Relaxed structures: AuPb4

The crystal structure of AuPb4 was changed from Ccce to Fd-3m or Aea2. The composition was held, and the atoms and the lattice relaxed within each structure's symmetry.

AuPb4 (Fd-3m), unstable to distortion according to a learned potential, relaxed in PBEsol (VASP):
{"group": "Fd-3m", "origin": 2, "cell": {"a": 10.843}, "sites": [["Au", "8a", 0.125, 0.125, 0.125], ["Pb", "32e", 0.0188, 0.0188, 0.7312]]}
